Relaxed structures from a DFT study of interstitial Ag in Al2O3 (R-3c)

They can include metastable forms and reference structures, such as a clean host or a free molecule. Learned potentials proposed many of the starting structures, and made any amorphous part.

A periodic cell (AgAl32O48, charge -2, atomic moments summing to 0.7 μB), relaxed in r2SCAN:
81
Lattice="-4.7595 -8.2436 0 -9.5189 0 0 -4.7595 -2.7479 -8.6638" pbc="T T T"
Al -9.513 -8.337 -8.415
Al -11.904 -4.2 -8.422
Al -7.141 -4.117 -8.396
Al -14.2 -8.223 -8.302
O -13.331 -9.651 -7.557
O -11.151 -8.392 -7.567
O -10.949 -5.54 -7.569
O -13.567 -4.323 -7.64
O -8.808 -4.253 -7.556
O -11.166 -2.741 -7.551
O -6.408 -2.641 -7.573
O -8.615 -9.696 -7.532
O -8.792 -6.823 -7.54
O -15.915 -8.552 -7.362
O -13.43 -6.877 -7.378
O -6.396 -5.355 -7.265
Al -4.767 -2.834 -6.777
Al -11.824 -6.92 -6.689
Al -9.502 -2.769 -6.681
Al -7.161 -6.936 -6.543
Al -14.278 -5.57 -6.351
Al -9.492 -5.527 -6.258
Al -16.659 -9.694 -6.18
Al -11.877 -9.658 -6.239
O -12.874 -2.818 -5.509
O -14.954 -9.788 -5.397
O -10.244 -9.744 -5.401
O -15.189 -6.92 -5.372
O -10.421 -6.905 -5.41
O -7.896 -5.711 -5.35
O -12.622 -5.648 -5.429
O -10.219 -4.054 -5.401
O -5.438 -4.032 -5.418
O -8.016 -2.794 -5.439
O -12.579 -8.204 -5.345
O -7.875 -8.202 -5.332
Al -11.921 -4.149 -4.751
Al -7.068 -4.173 -4.673
Al -14.262 -8.309 -4.559
Al -9.531 -8.26 -4.535
Al -11.909 -6.892 -4.085
Al -4.745 -2.753 -4.122
Al -7.129 -6.866 -4
Al -9.515 -2.866 -3.92
O -11.445 -2.64 -3.573
O -11.15 -5.386 -3.372
O -8.318 -4.287 -3.426
O -3.852 -4.165 -3.32
O -6.337 -2.859 -3.256
O -4.091 -1.229 -3.256
O -10.988 -8.233 -3.22
O -6.204 -8.242 -3.239
O -13.532 -7.039 -3.245
O -8.8 -6.978 -3.209
O -6.278 -5.444 -3.241
O -8.774 -1.304 -3.22
Al -4.678 -5.54 -2.373
Al -9.5 -5.409 -2.421
Al -11.822 -3.918 -2.353
Al -7.104 -1.405 -2.407
Al -2.444 -1.279 -2.419
O -9.922 -3.571 -2.229
Al -7.045 -4.18 -2.009
Al -14.274 -8.241 -1.903
Al -9.54 -8.213 -1.895
O -12.634 -8.452 -1.06
O -7.894 -8.284 -1.083
O -5.576 -6.817 -1.079
O -8.054 -5.466 -1.089
O -5.437 -4.264 -1.078
O -7.741 -2.697 -1.117
O -3.226 -2.413 -1.148
O -5.684 -1.365 -1.069
O -10.479 -1.326 -1.079
O -10.256 -6.767 -1.047
O -12.98 -5.839 -1.034
Al -9.473 -2.835 -0.634
Al -4.76 -2.753 -0.253
Al -11.891 -6.979 -0.189
Al -7.162 -6.864 -0.23
Ag -11.351 -4.207 -0.24

A periodic cell (AgAl32O48, charge -2, atomic moments summing to 0.6 μB), relaxed in r2SCAN:
81
Lattice="-4.7595 -8.2436 0 -9.5189 0 0 -4.7595 -2.7479 -8.6638" pbc="T T T"
Al -11.884 -4.132 -8.458
Al -14.19 -8.265 -8.434
Al -7.135 -4.137 -8.29
Al -9.372 -8.239 -8.198
O -18.028 -9.846 -7.746
O -8.763 -6.594 -7.673
O -11.081 -2.677 -7.667
O -13.254 -9.59 -7.603
O -15.851 -8.37 -7.649
O -13.478 -6.758 -7.621
O -10.972 -5.467 -7.575
O -6.173 -5.491 -7.57
O -13.51 -4.261 -7.586
O -6.345 -2.634 -7.6
O -11.067 -8.314 -7.506
O -8.759 -4.247 -7.494
Al -9.429 -2.74 -6.806
Al -11.849 -6.852 -6.742
Al -7.097 -6.877 -6.714
Al -4.721 -2.78 -6.737
Al -16.634 -9.687 -6.523
Al -11.839 -9.596 -6.313
Al -14.216 -5.482 -6.278
O -8.263 -8.193 -6.175
Al -9.473 -5.477 -6.25
O -14.834 -9.805 -5.608
O -15.096 -6.833 -5.542
O -12.766 -2.795 -5.461
O -10.206 -9.761 -5.407
O -12.569 -8.117 -5.422
O -10.426 -6.808 -5.408
O -12.593 -5.603 -5.415
O -7.825 -5.645 -5.362
O -10.213 -4.022 -5.393
O -5.445 -4.013 -5.425
O -7.972 -2.768 -5.449
Al -14.237 -8.206 -4.669
Al -9.409 -8.175 -4.724
Al -11.859 -4.136 -4.561
Al -7.093 -4.12 -4.579
Ag -7.011 -8.998 -4.292
Al -11.87 -6.87 -4.087
Al -9.469 -2.737 -4.13
Al -4.752 -2.735 -4.059
Al -7.131 -6.786 -3.755
O -10.962 -8.243 -3.271
O -8.563 -4.117 -3.259
O -6.417 -2.836 -3.272
O -8.75 -1.27 -3.282
O -13.534 -6.93 -3.228
O -8.882 -6.917 -3.185
O -11.158 -5.381 -3.242
O -6.329 -5.281 -3.224
O -3.795 -4.105 -3.249
O -11.11 -2.899 -3.227
O -4.121 -1.421 -2.977
Al -9.522 -5.448 -2.393
Al -7.136 -1.359 -2.441
Al -4.691 -5.425 -2.296
O -6.57 -7.688 -2.239
Al -2.431 -1.315 -2.099
Al -9.562 -8.255 -1.932
Al -14.304 -8.163 -1.942
Al -11.841 -4.086 -1.929
Al -7.096 -4.079 -1.925
O -12.607 -8.366 -1.163
O -10.221 -6.744 -1.096
O -7.996 -5.489 -1.102
O -12.709 -5.425 -1.07
O -10.188 -4.223 -1.091
O -5.462 -4.133 -1.12
O -7.87 -2.632 -1.097
O -5.727 -1.378 -1.065
O -3.032 -2.665 -1.005
O -10.406 -1.363 -1.028
O -5.246 -6.571 -0.898
O -8.094 -8.481 -0.814
Al -7.018 -6.951 -0.468
Al -11.869 -6.88 -0.365
Al -4.749 -2.719 -0.256
Al -9.491 -2.752 -0.237

A periodic cell (AgAl32O48, charge +1), relaxed in r2SCAN:
81
Lattice="-4.7595 -8.2436 0 -9.5189 0 0 -4.7595 -2.7479 -8.6638" pbc="T T T"
Al -14.27 -8.207 -8.399
Al -11.905 -4.104 -8.409
Al -7.131 -4.088 -8.41
O -11.071 -5.525 -7.682
O -8.767 -4.11 -7.686
O -13.322 -9.574 -7.577
O -8.709 -9.521 -7.556
O -15.95 -8.321 -7.567
O -11.039 -8.289 -7.567
O -8.762 -6.953 -7.627
O -13.558 -6.73 -7.584
O -6.178 -5.449 -7.595
O -13.537 -4.214 -7.567
O -11.205 -2.565 -7.589
O -6.397 -2.583 -7.558
Al -11.934 -6.786 -6.756
Al -7.072 -6.779 -6.751
Al -9.518 -2.768 -6.739
Al -4.76 -2.79 -6.736
Al -9.514 -8.198 -6.49
Al -16.558 -9.629 -6.211
Al -11.977 -9.632 -6.227
Al -14.265 -5.481 -6.246
Ag -9.537 -5.38 -5.686
O -14.965 -9.576 -5.414
O -10.231 -9.641 -5.435
O -8.005 -8.166 -5.42
O -12.636 -8.127 -5.43
O -15.119 -6.889 -5.422
O -12.585 -5.596 -5.407
O -7.502 -5.635 -5.378
O -5.447 -3.961 -5.402
O -10.454 -3.585 -5.375
O -12.864 -2.666 -5.411
O -8.069 -2.743 -5.4
O -10.488 -7.226 -5.338
Al -14.242 -8.202 -4.566
Al -11.923 -4.062 -4.562
Al -7.113 -4.086 -4.566
Al -9.52 -8.246 -4.171
Al -11.892 -6.883 -4.077
Al -7.059 -6.806 -4.055
Al -9.55 -2.666 -4.066
Al -4.745 -2.732 -4.074
O -13.535 -6.963 -3.268
O -11.134 -5.369 -3.283
O -8.588 -4.091 -3.262
O -3.802 -4.087 -3.281
O -6.396 -2.8 -3.267
O -6.225 -8.217 -3.246
O -8.734 -6.942 -3.192
O -6.374 -5.325 -3.217
O -11.178 -2.8 -3.164
O -8.777 -1.214 -3.229
O -10.988 -8.208 -3.104
O -4.043 -1.277 -3.15
Al -4.72 -5.456 -2.555
Al -9.498 -5.449 -2.393
Al -7.149 -1.367 -2.357
Al -2.369 -1.339 -2.35
Al -14.272 -8.229 -1.93
Al -11.873 -4.061 -1.915
Al -7.119 -4.079 -1.921
Al -9.525 -8.24 -1.706
O -12.776 -5.515 -1.179
O -7.833 -8.315 -1.077
O -5.502 -6.735 -1.138
O -8.02 -5.451 -1.052
O -10.236 -4.218 -1.075
O -5.441 -4.175 -1.146
O -7.898 -2.605 -1.118
O -10.434 -1.327 -1.061
O -12.654 -8.307 -1.038
O -10.217 -6.714 -1.034
O -3.111 -2.637 -1.022
O -5.712 -1.357 -1.027
Al -9.515 -2.719 -0.251
Al -7.131 -6.853 -0.241
Al -11.866 -6.837 -0.238
Al -4.728 -5.465 -0.12
Al -4.772 -2.703 -0.07

A periodic cell (AgAl32O48, charge +2, atomic moments summing to 0.9 μB), relaxed in r2SCAN:
81
Lattice="-4.7595 -8.2436 0 -9.5189 0 0 -4.7595 -2.7479 -8.6638" pbc="T T T"
Al -14.272 -8.209 -8.403
Al -11.911 -4.089 -8.407
Al -7.119 -4.082 -8.407
O -8.777 -4.107 -7.676
O -13.315 -9.563 -7.568
O -8.708 -9.531 -7.556
O -15.943 -8.335 -7.562
O -11.033 -8.279 -7.557
O -8.742 -6.974 -7.644
O -13.573 -6.73 -7.571
O -11.04 -5.52 -7.63
O -6.197 -5.445 -7.572
O -13.537 -4.22 -7.561
O -11.201 -2.574 -7.575
O -6.394 -2.578 -7.552
Al -7.06 -6.806 -6.753
Al -11.97 -6.819 -6.747
Al -4.758 -2.795 -6.733
Al -9.521 -2.712 -6.722
Al -9.506 -8.223 -6.491
Al -16.57 -9.631 -6.211
Al -11.967 -9.639 -6.221
Al -14.265 -5.468 -6.24
Ag -9.533 -5.398 -6.019
O -14.967 -9.587 -5.418
O -10.23 -9.619 -5.423
O -7.998 -8.165 -5.42
O -12.617 -8.115 -5.426
O -15.174 -6.856 -5.409
O -12.575 -5.596 -5.411
O -7.644 -5.63 -5.351
O -5.465 -3.961 -5.397
O -10.398 -3.635 -5.351
O -12.858 -2.677 -5.407
O -8.066 -2.743 -5.398
O -10.424 -7.156 -5.334
Al -14.252 -8.196 -4.566
Al -11.908 -4.06 -4.551
Al -7.119 -4.07 -4.542
Al -9.512 -8.247 -4.167
Al -11.888 -6.866 -4.062
Al -4.74 -2.735 -4.064
Al -7.086 -6.817 -4.028
Al -9.54 -2.675 -4.045
O -13.541 -6.966 -3.279
O -11.119 -5.364 -3.289
O -8.585 -4.093 -3.253
O -3.801 -4.093 -3.278
O -6.396 -2.798 -3.26
O -6.225 -8.221 -3.246
O -8.739 -6.948 -3.172
O -6.382 -5.325 -3.233
O -11.177 -2.801 -3.171
O -8.777 -1.214 -3.225
O -10.988 -8.202 -3.114
O -4.041 -1.278 -3.144
Al -4.724 -5.462 -2.564
Al -9.499 -5.448 -2.385
Al -7.149 -1.361 -2.36
Al -2.366 -1.342 -2.351
Al -14.272 -8.231 -1.925
Al -11.869 -4.068 -1.918
Al -7.128 -4.082 -1.917
Al -9.52 -8.23 -1.71
O -12.776 -5.521 -1.187
O -7.836 -8.323 -1.061
O -5.508 -6.735 -1.141
O -10.237 -4.216 -1.069
O -5.447 -4.171 -1.146
O -7.878 -2.607 -1.087
O -10.433 -1.331 -1.052
O -12.651 -8.31 -1.034
O -10.217 -6.713 -1.029
O -8.021 -5.45 -1.044
O -3.106 -2.636 -1.026
O -5.711 -1.352 -1.024
Al -7.133 -6.853 -0.239
Al -11.865 -6.837 -0.24
Al -9.516 -2.722 -0.245
Al -4.761 -2.703 -0.167
Al -4.726 -5.473 -0.129

A periodic cell (AgAl32O48, charge +5), relaxed in r2SCAN:
81
Lattice="-4.7595 -8.2436 0 -9.5189 0 0 -4.7595 -2.7479 -8.6638" pbc="T T T"
Al -14.271 -8.2 -8.416
Al -7.051 -4.091 -8.42
Al -11.935 -4.034 -8.429
O -13.309 -9.545 -7.55
O -8.71 -9.506 -7.55
O -13.587 -6.727 -7.559
O -11.007 -5.519 -7.635
O -6.199 -5.442 -7.552
O -13.53 -4.223 -7.562
O -8.811 -4.137 -7.641
O -11.191 -2.581 -7.555
O -15.939 -8.348 -7.541
O -11.011 -8.252 -7.54
O -8.745 -6.883 -7.536
O -6.395 -2.574 -7.536
Al -12.018 -6.853 -6.734
Al -6.986 -6.835 -6.739
Al -4.752 -2.81 -6.74
Al -9.521 -2.621 -6.726
Al -9.502 -8.269 -6.468
Ag -9.502 -5.418 -6.291
Al -16.592 -9.634 -6.208
Al -11.954 -9.646 -6.202
Al -14.262 -5.449 -6.232
O -14.983 -9.699 -5.384
O -10.228 -9.568 -5.396
O -7.993 -8.157 -5.408
O -12.592 -8.108 -5.406
O -10.363 -6.998 -5.382
O -15.212 -6.851 -5.389
O -12.573 -5.603 -5.414
O -7.744 -5.596 -5.393
O -10.306 -3.855 -5.413
O -5.473 -3.946 -5.395
O -8.083 -2.751 -5.403
O -12.839 -2.696 -5.411
Al -14.259 -8.222 -4.537
Al -11.934 -4.093 -4.535
Al -7.108 -4.04 -4.525
Al -9.485 -8.243 -4.157
Al -11.921 -6.845 -4.022
Al -7.1 -6.841 -3.991
Al -9.486 -2.696 -4
Al -4.733 -2.735 -4.049
O -13.563 -6.965 -3.266
O -11.129 -5.366 -3.274
O -6.408 -5.325 -3.268
O -3.807 -4.098 -3.264
O -6.394 -2.788 -3.251
O -6.231 -8.246 -3.245
O -8.582 -4.1 -3.243
O -11.156 -2.843 -3.236
O -8.769 -1.216 -3.218
O -10.976 -8.172 -3.147
O -8.735 -6.952 -3.149
O -4.033 -1.28 -3.132
Al -4.753 -5.463 -2.576
Al -9.505 -5.447 -2.371
Al -2.351 -1.373 -2.376
Al -7.138 -1.335 -2.379
Al -14.275 -8.229 -1.913
Al -11.861 -4.095 -1.92
Al -7.154 -4.087 -1.921
Al -9.517 -8.189 -1.722
O -5.544 -6.742 -1.151
O -5.465 -4.18 -1.154
O -12.8 -5.485 -1.124
O -10.236 -4.208 -1.067
O -10.428 -1.347 -1.066
O -7.871 -8.362 -0.99
O -12.649 -8.29 -1.036
O -10.224 -6.699 -1.021
O -8.024 -5.451 -1.034
O -7.841 -2.604 -1.05
O -3.087 -2.638 -1.039
O -5.712 -1.311 -1.036
Al -4.772 -2.686 -0.4
Al -7.152 -6.858 -0.234
Al -11.866 -6.82 -0.241
Al -9.503 -2.727 -0.243
Al -4.786 -5.501 -0.133

A periodic cell (AgAl32O48, charge +4, atomic moments summing to 0.9 μB), relaxed in r2SCAN:
81
Lattice="-4.7595 -8.2436 0 -9.5189 0 0 -4.7595 -2.7479 -8.6638" pbc="T T T"
Al -14.267 -8.206 -8.414
Al -11.924 -4.051 -8.419
Al -7.073 -4.086 -8.415
O -13.31 -9.553 -7.556
O -8.706 -9.525 -7.551
O -15.933 -8.352 -7.554
O -8.735 -6.949 -7.607
O -13.58 -6.73 -7.561
O -11 -5.514 -7.599
O -6.201 -5.445 -7.559
O -13.531 -4.224 -7.558
O -8.795 -4.13 -7.637
O -11.191 -2.581 -7.56
O -11.022 -8.261 -7.545
O -6.394 -2.575 -7.539
Al -7.018 -6.838 -6.763
Al -12.005 -6.848 -6.726
Al -4.752 -2.805 -6.738
Al -9.522 -2.642 -6.716
Al -9.501 -8.254 -6.483
Al -16.59 -9.632 -6.213
Al -11.957 -9.641 -6.208
Al -14.267 -5.455 -6.234
Ag -9.511 -5.411 -6.231
O -14.982 -9.656 -5.397
O -10.228 -9.578 -5.405
O -7.995 -8.156 -5.415
O -12.602 -8.11 -5.41
O -10.374 -7.038 -5.364
O -15.218 -6.848 -5.401
O -12.578 -5.599 -5.409
O -7.743 -5.599 -5.387
O -5.475 -3.949 -5.397
O -10.342 -3.762 -5.373
O -12.846 -2.689 -5.408
O -8.077 -2.744 -5.4
Al -14.263 -8.212 -4.548
Al -11.927 -4.078 -4.535
Al -7.115 -4.042 -4.527
Al -9.499 -8.24 -4.163
Al -4.735 -2.731 -4.052
Al -11.91 -6.85 -4.034
Al -7.1 -6.836 -4.008
Al -9.511 -2.69 -4.012
O -13.559 -6.967 -3.276
O -11.124 -5.363 -3.281
O -6.404 -5.325 -3.265
O -3.81 -4.096 -3.268
O -6.395 -2.79 -3.253
O -6.231 -8.235 -3.245
O -8.735 -6.95 -3.159
O -8.584 -4.094 -3.243
O -11.169 -2.824 -3.208
O -8.774 -1.217 -3.218
O -10.982 -8.183 -3.134
O -4.037 -1.275 -3.136
Al -4.745 -5.466 -2.573
Al -9.502 -5.448 -2.376
Al -2.357 -1.359 -2.364
Al -7.143 -1.345 -2.37
Al -14.273 -8.23 -1.916
Al -11.863 -4.086 -1.92
Al -7.145 -4.085 -1.918
Al -9.515 -8.207 -1.719
O -12.788 -5.507 -1.163
O -5.461 -4.176 -1.152
O -5.527 -6.736 -1.147
O -10.234 -4.211 -1.067
O -7.846 -2.607 -1.052
O -10.428 -1.341 -1.058
O -12.646 -8.301 -1.036
O -7.856 -8.35 -1.013
O -10.218 -6.707 -1.027
O -8.021 -5.452 -1.039
O -3.092 -2.637 -1.033
O -5.705 -1.332 -1.024
Al -4.759 -2.702 -0.321
Al -7.14 -6.856 -0.237
Al -11.863 -6.828 -0.247
Al -9.506 -2.725 -0.243
Al -4.75 -5.487 -0.133

A periodic cell (AgAl76O114, charge +1), relaxed in r2SCAN:
191
Lattice="7.1392 9.6176 4.3319 11.8987 -1.3739 -4.3319 -4.7595 10.9915 -4.3319" pbc="T T T"
O 7.865 8.147 -7.599
O 8.057 10.981 -7.587
O 5.483 9.677 -7.504
Al 7.167 9.602 -6.709
Al 9.537 11.006 -6.252
Al 7.179 6.859 -6.237
Al 4.751 10.987 -6.069
Ag 9.509 2.83 -5.717
O 8.591 4.618 -5.383
O 6.171 5.527 -5.399
O 10.978 5.495 -5.423
O 4.015 6.764 -5.413
O 8.816 6.909 -5.425
O 1.652 8.348 -5.415
O 6.427 8.356 -5.407
O 11.203 8.371 -5.407
O 3.833 9.595 -5.37
O 8.607 9.656 -5.407
O 1.644 10.868 -5.404
O 6.425 10.884 -5.39
O 11.183 10.882 -5.416
O 4.03 12.496 -5.392
O 8.807 12.483 -5.409
O 10.984 13.748 -5.405
O 6.223 13.755 -5.421
O 8.804 15.013 -5.395
Al 11.928 4.143 -4.578
Al 7.101 4.159 -4.558
Al -0.004 8.233 -4.574
Al 4.773 8.218 -4.574
Al 9.544 8.295 -4.573
Al 2.362 12.372 -4.579
Al 7.163 12.389 -4.58
Al 11.903 12.37 -4.575
Al 9.516 16.481 -4.554
Al 4.753 5.501 -4.087
Al 9.483 5.564 -4.101
Al -2.372 9.601 -4.077
Al 2.367 9.596 -4.078
Al 7.165 9.62 -4.082
Al 11.906 9.627 -4.099
Al 4.757 13.768 -4.097
Al 9.529 13.75 -4.082
Al 11.92 17.809 -4.065
Al 12.004 1.422 -4.037
O 7.886 2.838 -3.282
O 5.684 4.119 -3.251
O 10.447 4.134 -3.278
O 0.743 6.981 -3.259
O -1.448 8.243 -3.254
O 12.849 8.254 -3.254
O 5.493 9.498 -3.284
O 3.098 11.104 -3.287
O 7.887 11.117 -3.255
O 12.614 11.1 -3.252
O 0.926 12.362 -3.252
O 5.7 12.382 -3.297
O 3.102 13.635 -3.268
O 5.492 15.231 -3.257
O 15.003 15.245 -3.273
O 8.072 16.49 -3.25
O 10.258 17.769 -3.263
O 10.3 1.264 -3.2
O 12.68 2.884 -3.186
O 3.121 5.379 -3.243
O 7.856 5.413 -3.178
O 12.64 5.397 -3.249
O 5.49 6.986 -3.237
O 10.255 7.005 -3.244
O 3.303 8.229 -3.244
O 8.065 8.271 -3.217
O 0.733 9.506 -3.24
O 10.262 9.52 -3.248
O -1.644 11.098 -3.242
O 10.445 12.374 -3.246
O -1.638 13.628 -3.238
O 7.876 13.638 -3.25
O 12.627 13.628 -3.243
O 10.261 15.235 -3.244
O 12.828 16.478 -3.244
O 8.047 -0.006 -3.127
Al 4.764 11.008 -2.593
Al 4.768 2.743 -2.402
Al 9.531 2.776 -2.412
Al 14.31 2.758 -2.381
Al -2.372 6.822 -2.433
Al 2.379 6.857 -2.409
Al 7.141 6.889 -2.389
Al 11.884 6.861 -2.41
Al 0.011 10.991 -2.405
Al 9.529 11.003 -2.406
Al 14.245 11.069 -2.44
Al 2.386 15.117 -2.41
Al 7.135 15.118 -2.406
Al 11.907 15.115 -2.394
Al 9.496 19.209 -2.37
Al 4.765 -0.01 -1.921
Al 2.397 4.107 -1.913
Al 7.144 4.147 -1.919
Al 11.918 4.128 -1.921
Al -0.012 8.235 -1.935
Al 4.757 8.225 -1.947
Al 9.526 8.246 -1.927
Al 14.199 8.212 -1.91
Al 2.38 12.393 -1.942
Al 7.158 12.384 -1.944
Al 11.893 12.373 -1.924
Al 0.012 16.471 -1.922
Al 4.761 16.475 -1.922
Al 9.515 16.475 -1.92
O 4 9.716 -1.154
O 6.256 10.936 -1.192
O 4.064 12.274 -1.181
O 4.065 1.474 -1.076
O 1.542 2.646 -1.105
O 6.227 2.755 -1.095
O 4.041 4.006 -1.078
O 8.796 4.018 -1.09
O 1.694 5.615 -1.074
O 6.403 5.621 -1.067
O 11.169 5.609 -1.089
O 15.93 5.617 -1.079
O 3.85 6.879 -1.069
O 8.594 6.894 -1.063
O 13.353 6.854 -1.076
O 1.647 8.121 -1.086
O 11.172 8.125 -1.086
O 6.395 8.155 -1.062
O 15.952 8.179 -1.121
O 8.817 9.732 -1.077
O 13.495 9.702 -1.101
O 1.499 11.005 -1.066
O 10.98 10.998 -1.08
O 8.791 12.248 -1.075
O 13.584 12.234 -1.086
O 6.405 13.821 -1.075
O 11.171 13.846 -1.078
O 1.617 13.864 -1.127
O 3.823 15.119 -1.107
O 8.602 15.105 -1.09
O 1.645 16.387 -1.089
O 6.434 16.392 -1.13
O 4.033 17.976 -1.096
O 6.223 19.23 -1.083
O -0.36 3.943 -1.035
O 15.677 10.607 -1.023
Al 2.365 9.583 -0.272
Al 7.191 9.616 -0.271
Al 2.433 1.342 -0.231
Al 4.761 5.492 -0.239
Al 9.519 5.506 -0.241
Al 11.875 9.609 -0.239
Al 9.526 13.739 -0.241
Al 2.394 17.85 -0.23
Al 4.784 10.992 -0.15
Al 4.74 13.783 -0.131
Al 16.658 9.58 0.14
Al 4.769 2.752 0.244
Al 2.389 6.862 0.236
Al 7.142 6.86 0.241
Al 11.895 6.863 0.245
Al 9.531 10.997 0.246
Al 2.373 15.118 0.222
Al 7.143 15.123 0.216
Al 14.248 10.952 0.253
O 3.212 13.688 0.94
O 5.514 12.24 1.015
O 5.516 15.072 0.957
O 5.491 4.24 1.077
O 3.319 5.507 1.097
O 8.063 5.5 1.076
O 5.498 6.756 1.084
O 10.246 6.761 1.073
O 12.627 8.347 1.085
O 3.106 8.37 1.087
O 7.842 8.369 1.089
O 10.437 9.613 1.086
O 5.565 9.669 1.098
O 3.229 10.914 1.089
O 7.85 10.859 1.093
O 12.623 10.869 1.083
O 10.262 12.471 1.083
O 8.092 13.742 1.058
Al 4.743 8.164 1.925
Al 9.539 8.226 1.93
Al 7.201 12.417 1.909
Al 4.759 11.006 2.154
Al 7.211 9.566 2.425
O 6.207 8.244 3.242
O 6.27 11.019 3.222
O 8.811 9.491 3.26

A periodic cell (AgAl76O114, charge +3, atomic moments summing to 1.9 μB), relaxed in r2SCAN:
191
Lattice="7.1392 9.6176 4.3319 11.8987 -1.3739 -4.3319 -4.7595 10.9915 -4.3319" pbc="T T T"
O 7.861 8.136 -7.584
O 8.042 10.98 -7.577
O 5.479 9.677 -7.49
Al 7.161 9.598 -6.697
Al 7.135 6.866 -6.236
Al 9.528 10.998 -6.239
Al 4.749 10.986 -6.044
O 8.68 4.45 -5.368
O 6.197 5.503 -5.393
O 10.966 5.482 -5.424
O 4.022 6.754 -5.404
O 8.793 6.814 -5.415
O 1.645 8.346 -5.405
O 6.419 8.349 -5.396
O 11.185 8.355 -5.401
O 3.825 9.597 -5.362
O 8.602 9.629 -5.403
O 1.636 10.87 -5.398
O 6.423 10.879 -5.373
O 11.176 10.877 -5.41
O 4.022 12.496 -5.379
O 8.797 12.481 -5.403
O 10.977 13.745 -5.396
O 6.218 13.754 -5.404
O 8.796 15.009 -5.387
Al -0.006 8.244 -4.568
Al 4.765 8.216 -4.563
Al 9.527 8.264 -4.563
Al 2.352 12.37 -4.572
Al 7.158 12.385 -4.568
Al 11.888 12.366 -4.569
Al 7.09 4.139 -4.525
Al 11.928 4.16 -4.539
Al 9.511 16.479 -4.542
Al 4.749 5.497 -4.074
Al 9.512 5.528 -4.054
Al -2.379 9.619 -4.081
Al 2.361 9.597 -4.07
Al 7.163 9.613 -4.072
Al 11.885 9.618 -4.098
Al 9.523 13.747 -4.07
Al 4.75 13.767 -4.083
Al 11.965 1.418 -3.996
Al 11.913 17.808 -4.042
O 7.894 2.841 -3.279
O 10.443 4.118 -3.267
O 5.492 9.492 -3.27
O 3.091 11.106 -3.273
O 12.599 11.096 -3.251
O 5.691 12.38 -3.276
O 3.095 13.636 -3.25
O 10.253 17.769 -3.251
O 10.293 1.266 -3.173
O 12.661 2.888 -3.197
O 5.678 4.111 -3.24
O 3.106 5.377 -3.234
O 7.86 5.393 -3.206
O 12.632 5.4 -3.236
O 0.729 6.98 -3.245
O 5.486 6.978 -3.23
O 10.254 6.992 -3.241
O 3.298 8.229 -3.235
O -1.455 8.26 -3.246
O 8.065 8.251 -3.226
O 12.851 8.262 -3.241
O 0.726 9.503 -3.231
O 10.252 9.508 -3.242
O -1.656 11.104 -3.236
O 7.88 11.111 -3.241
O 0.914 12.365 -3.24
O 10.44 12.372 -3.236
O -1.657 13.629 -3.235
O 7.869 13.635 -3.235
O 12.622 13.623 -3.231
O 5.484 15.231 -3.239
O 10.253 15.234 -3.232
O 15 15.232 -3.249
O 8.063 16.493 -3.234
O 12.826 16.47 -3.233
O 8.042 0.006 -3.135
Al 4.759 10.995 -2.592
Al 4.754 2.743 -2.387
Al 9.524 2.773 -2.382
Al 14.298 2.757 -2.373
Al -2.393 6.935 -2.404
Al 2.374 6.862 -2.4
Al 7.138 6.878 -2.391
Al 11.882 6.865 -2.394
Al -0.006 10.988 -2.403
Al 9.527 10.994 -2.403
Al 14.185 11.022 -2.422
Al 2.372 15.125 -2.422
Al 7.134 15.121 -2.412
Al 11.896 15.107 -2.383
Al 9.491 19.214 -2.363
Al 4.755 -0.004 -1.91
Al 2.401 4.129 -1.904
Al 7.135 4.138 -1.9
Al 11.911 4.129 -1.896
Al -0.006 8.236 -1.926
Al 4.753 8.22 -1.937
Al 9.524 8.244 -1.921
Al 14.195 8.196 -1.898
Al 2.355 12.383 -1.945
Al 7.161 12.375 -1.94
Al 11.881 12.376 -1.915
Al -0.002 16.47 -1.913
Al 4.754 16.501 -1.929
Al 9.515 16.478 -1.908
Ag 16.664 12.434 -1.85
O 6.242 10.952 -1.155
O 4.047 12.283 -1.162
O 4.038 1.482 -1.07
O 1.471 2.699 -1.074
O 6.218 2.751 -1.085
O 4.031 4.008 -1.067
O 8.789 4.018 -1.081
O 1.667 5.606 -1.064
O 6.402 5.618 -1.069
O 11.162 5.611 -1.077
O 15.925 5.632 -1.069
O 3.836 6.875 -1.06
O 8.59 6.888 -1.067
O 13.348 6.851 -1.063
O 1.638 8.112 -1.074
O 11.177 8.13 -1.082
O 6.391 8.155 -1.056
O 15.936 8.227 -1.094
O 3.987 9.72 -1.145
O 8.813 9.731 -1.074
O 13.542 9.721 -1.092
O 1.486 11 -1.055
O 10.984 10.996 -1.072
O 8.786 12.247 -1.061
O 13.597 12.232 -1.089
O 6.396 13.826 -1.064
O 11.171 13.845 -1.064
O 1.634 13.861 -1.088
O 3.808 15.142 -1.105
O 8.593 15.101 -1.077
O 1.637 16.392 -1.078
O 6.408 16.376 -1.088
O 4.024 17.983 -1.085
O 6.214 19.232 -1.078
O -0.525 3.962 -1.015
O 15.766 10.742 -1.011
Al 2.348 9.575 -0.272
Al 7.19 9.612 -0.271
Al 4.72 13.797 -0.305
Al 2.409 1.359 -0.214
Al 4.757 5.492 -0.232
Al 9.513 5.507 -0.234
Al 11.881 9.61 -0.228
Al 9.525 13.733 -0.231
Al 2.387 17.86 -0.226
Al 4.76 10.983 -0.134
Al 7.137 6.861 0.24
Al 16.666 9.589 0.166
Al 9.534 10.992 0.247
Al 2.34 15.149 0.22
Al 7.172 15.127 0.217
Al 4.753 2.751 0.254
Al 2.386 6.861 0.25
Al 11.892 6.867 0.256
Al 14.244 10.969 0.286
O 3.228 13.693 0.974
O 5.474 15.092 0.97
O 5.481 4.235 1.089
O 3.31 5.51 1.11
O 8.057 5.505 1.081
O 5.494 6.75 1.088
O 10.243 6.763 1.085
O 3.106 8.381 1.101
O 7.836 8.369 1.094
O 12.627 8.356 1.086
O 10.434 9.614 1.091
O 5.554 9.674 1.109
O 3.24 10.94 1.114
O 7.852 10.851 1.103
O 12.615 10.876 1.091
O 5.523 12.258 1.074
O 10.238 12.474 1.103
O 8.06 13.746 1.086
Al 4.744 8.15 1.928
Al 9.536 8.235 1.93
Al 7.246 12.376 1.932
Al 4.758 10.958 2.181
Al 7.208 9.555 2.433
O 6.274 11.022 3.236
O 6.193 8.251 3.252
O 8.803 9.504 3.268
